Relaxed structures: ZnCd2Hg3S3Te3

One point defect at a time was put into ZnCd2Hg3S3Te3: Te-on-Hg antisite (site 1 of 2); Te-on-Hg antisite (site 2 of 2); Ar interstitial. The perfect cell has 36 atoms. Its lattice was held, and the atoms relaxed.

A neutral Te-on-Hg antisite (site 1 of 2) in ZnCd2Hg3S3Te3 (Cm), 36-atom cell, spin-polarized, relaxed in r2SCAN:
36
Lattice="-4.3785 -5.0521 -7.0782 2.1859 6.3179 -7.0782 8.7367 -5.0441 -7.0714" pbc="T T T"
Te 6.645 -3.836 -20.31
Te 4.237 -2.446 -16.856
Hg 0.03 -2.611 -14.092
Hg 4.35 -2.511 -14.061
Hg 2.276 1.28 -14.092
S 4.39 -7.483 -13.275
S 2.192 -3.828 -13.301
S 8.675 -0.06 -13.275
S 4.411 0.016 -13.301
S 6.499 -3.752 -13.232
S 0.203 -0.117 -12.998
Zn 6.575 -3.796 -10.935
Cd 2.127 -3.812 -10.778
Cd 4.365 0.064 -10.778
Cd 4.359 -7.544 -10.731
Zn 0.092 -0.053 -10.683
Cd 8.713 -0.003 -10.731
Te -0.094 -5.151 -9.791
Te 4.471 -4.937 -9.794
Te 6.511 -1.403 -9.794
Te -2.072 -1.207 -9.795
Te 0.009 2.398 -9.795
Te 4.414 2.656 -9.791
Te 2.159 -1.247 -9.693
Hg 4.328 -4.94 -7.019
Hg 6.443 -1.278 -7.019
Hg -2.093 -1.204 -7.016
Hg -0.004 2.415 -7.016
Hg 2.189 -1.264 -6.886
S 0.005 -2.555 -6.231
S 2.215 1.274 -6.231
S 4.354 -2.514 -6.014
Zn 4.351 -2.512 -3.692
Cd -0.063 -2.378 -3.711
Cd 2.028 1.243 -3.711
Te -0.223 0.129 -2.675

A neutral Te-on-Hg antisite (site 1 of 2) in ZnCd2Hg3S3Te3 (Cm), 36-atom cell, spin-polarized, relaxed in PBEsol:
36
Lattice="-4.3315 -4.9992 -7.0227 2.1637 6.2508 -7.0227 8.6486 -4.9933 -7.0181" pbc="T T T"
Te 6.574 -3.796 -20.153
Te 4.204 -2.427 -16.724
Hg 0.022 -2.577 -13.969
Hg 2.243 1.269 -13.969
Hg 4.311 -2.489 -13.941
S 4.343 -7.396 -13.189
S 2.172 -3.788 -13.204
S 8.577 -0.063 -13.189
S 4.367 0.013 -13.204
S 6.448 -3.723 -13.139
S 0.222 -0.128 -12.912
Zn 6.523 -3.766 -10.855
Cd 4.312 -7.461 -10.665
Cd 2.11 -3.776 -10.701
Cd 8.617 -0.004 -10.665
Cd 4.325 0.061 -10.701
Zn 0.102 -0.059 -10.611
Te -0.09 -5.092 -9.71
Te 4.433 -4.884 -9.719
Te 6.446 -1.397 -9.719
Te -2.053 -1.193 -9.733
Te 0.006 2.374 -9.733
Te 4.365 2.624 -9.71
Te 2.147 -1.24 -9.613
Hg 4.28 -4.892 -6.958
Hg 6.377 -1.261 -6.958
Hg -2.073 -1.197 -6.969
Hg 0 2.394 -6.969
Hg 2.17 -1.253 -6.823
S 0.006 -2.519 -6.175
S 2.184 1.255 -6.175
S 4.309 -2.488 -5.977
Zn 4.308 -2.487 -3.665
Cd -0.058 -2.342 -3.675
Cd 1.999 1.222 -3.675
Te -0.221 0.128 -2.582

A neutral Te-on-Hg antisite (site 2 of 2) in ZnCd2Hg3S3Te3 (Cm), 36-atom cell, relaxed in r2SCAN:
36
Lattice="-4.3785 -5.0521 -7.0782 2.1859 6.3179 -7.0782 8.7367 -5.0441 -7.0714" pbc="T T T"
Hg 6.476 -3.753 -21.139
Te 4.238 -2.476 -16.907
Hg 0.001 -2.555 -14.098
Hg 4.386 -2.555 -14.123
Hg 2.19 -6.309 -14.02
Hg 6.433 -6.226 -14.037
Hg 8.697 -2.554 -14.008
S 2.202 -3.781 -13.36
S 4.354 -7.569 -13.254
S 4.501 -0.006 -13.291
S 8.731 -0.03 -13.295
Te 2.138 1.299 -13.213
S 6.529 -3.763 -13.125
S -0.203 -0.061 -13.017
Cd 2.088 -3.851 -10.848
Zn 6.545 -3.768 -10.802
Cd 4.358 0.029 -10.751
Cd 8.73 -0.031 -10.771
Cd 4.369 -7.577 -10.729
Zn -0.087 -0.023 -10.696
Te 4.453 -4.959 -9.826
Te 2.059 -1.242 -9.813
Te 4.504 2.636 -9.797
Te 0.034 -5.231 -9.731
Te 6.528 -1.384 -9.747
Te -2.13 -1.28 -9.732
Te -0.01 2.394 -9.732
Hg 2.369 -1.212 -7.052
Hg 4.477 -4.984 -7.047
S 2.191 1.276 -6.259
S 4.392 -2.542 -6.115
S 0.004 -2.424 -6.146
Zn 4.379 -2.437 -3.808
Cd 2.325 1.17 -3.742
Cd -0.017 -2.47 -3.601
Te -0.076 0.138 -2.697

A neutral Te-on-Hg antisite (site 2 of 2) in ZnCd2Hg3S3Te3 (Cm), 36-atom cell, relaxed in PBEsol:
36
Lattice="-4.3315 -4.9992 -7.0227 2.1637 6.2508 -7.0227 8.6486 -4.9933 -7.0181" pbc="T T T"
Hg 6.404 -3.701 -20.969
Te 4.195 -2.45 -16.769
Hg 0.004 -2.538 -13.991
Hg 4.338 -2.55 -13.999
Hg 2.163 -6.252 -13.903
Hg 6.388 -6.175 -13.922
Hg 8.623 -2.527 -13.9
S 2.172 -3.752 -13.247
S 4.46 -0.019 -13.201
S 8.64 -0.026 -13.199
S 4.313 -7.485 -13.149
Te 2.117 1.269 -13.109
S 6.468 -3.726 -13.045
S -0.207 -0.073 -12.945
Cd 2.059 -3.816 -10.754
Zn 6.483 -3.729 -10.735
Cd 4.326 0.022 -10.682
Cd 8.643 -0.028 -10.697
Cd 4.33 -7.501 -10.643
Zn -0.079 -0.029 -10.637
Te 4.408 -4.905 -9.747
Te 6.47 -1.371 -9.669
Te -2.107 -1.267 -9.66
Te 2.048 -1.228 -9.746
Te 0.002 2.365 -9.663
Te 4.459 2.602 -9.731
Te 0.038 -5.18 -9.584
Hg 4.428 -4.92 -6.984
Hg 2.294 -1.212 -6.99
S 2.175 1.257 -6.204
S 4.339 -2.5 -6.073
S 0.005 -2.372 -6.1
Zn 4.336 -2.402 -3.779
Cd 2.32 1.156 -3.709
Cd -0.013 -2.434 -3.575
Te -0.066 0.149 -2.676

A neutral Ar interstitial in ZnCd2Hg3S3Te3 (Cm), 36-atom cell, relaxed in r2SCAN:
37
Lattice="-4.3785 -5.0521 -7.0782 2.1859 6.3179 -7.0782 8.7367 -5.0441 -7.0714" pbc="T T T"
Te 4.189 -2.417 -16.753
Hg 2.471 -6.128 -14.351
Ar 6.539 -1.279 -14.4
Hg 3.402 -2.005 -13.902
S 1.932 -3.853 -13.304
S 9.042 0.125 -13.299
S 4.359 -7.485 -13.215
S 4.123 0.212 -13.25
S 6.522 -4.074 -13.083
S -0.041 0.021 -13.115
Zn 6.61 -3.976 -10.807
Cd 2.214 -3.886 -10.774
Zn -0.053 0.018 -10.797
Cd 4.296 -0.031 -10.759
Cd 8.758 0.133 -10.818
Cd 4.349 -7.551 -10.655
Te 6.582 -1.431 -9.984
Te 4.498 2.591 -9.855
Te 2.019 -1.274 -9.809
Te -2.129 -1.229 -9.822
Te -0.031 -5.163 -9.732
Te -0.014 2.34 -9.683
Te 4.512 -4.935 -9.647
Hg 2.212 -1.64 -7.067
Hg 4.121 2.778 -7.129
Hg -2.224 -1.366 -7.046
Hg -4.221 -4.883 -6.936
Hg -0.178 -4.942 -6.928
Hg 5.253 -4.472 -6.83
Hg 0.019 1.471 -6.81
S 2.37 1.078 -6.308
S -0.039 -2.512 -6.177
S 4.46 -2.284 -6.07
Zn 4.415 -2.478 -3.753
Cd 2.234 1.256 -3.799
Cd -0.062 -2.565 -3.642
Te 0.004 0.043 -2.666

A neutral Ar interstitial in ZnCd2Hg3S3Te3 (Cm), 36-atom cell, relaxed in PBEsol:
37
Lattice="-4.3315 -4.9992 -7.0227 2.1637 6.2508 -7.0227 8.6486 -4.9933 -7.0181" pbc="T T T"
Te 4.152 -2.4 -16.675
Ar 6.47 -1.267 -14.419
Hg 2.307 -6.158 -14.12
Hg 3.455 -2.029 -13.912
Hg 2.006 1.316 -13.842
Hg -2.059 1.368 -13.84
S 1.956 -3.809 -13.162
S 8.884 0.086 -13.18
S 4.137 0.19 -13.168
S 4.328 -7.425 -13.144
S 6.482 -3.966 -13.002
S -0.044 -0.007 -13.036
Zn 6.584 -3.886 -10.746
Zn -0.047 -0.014 -10.742
Cd 4.272 -0.043 -10.707
Cd 8.654 0.079 -10.717
Cd 4.309 -7.466 -10.631
Cd 2.151 -3.809 -10.649
Te 6.503 -1.415 -9.831
Te 4.463 2.544 -9.753
Te -2.098 -1.197 -9.693
Te 2.012 -1.229 -9.705
Te 0.003 2.322 -9.669
Te -0.041 -5.117 -9.625
Te 4.475 -4.871 -9.637
Hg 2.157 -1.461 -6.953
Hg 4.209 2.637 -7.011
Hg 5.096 -4.484 -6.881
Hg -2.167 -1.312 -6.91
Hg 0.033 1.578 -6.901
S 2.331 1.096 -6.199
S -0.024 -2.503 -6.126
S 4.392 -2.284 -6.034
Zn 4.344 -2.445 -3.737
Cd 2.19 1.261 -3.71
Cd -0.011 -2.512 -3.618
Te -0.01 0.043 -2.601
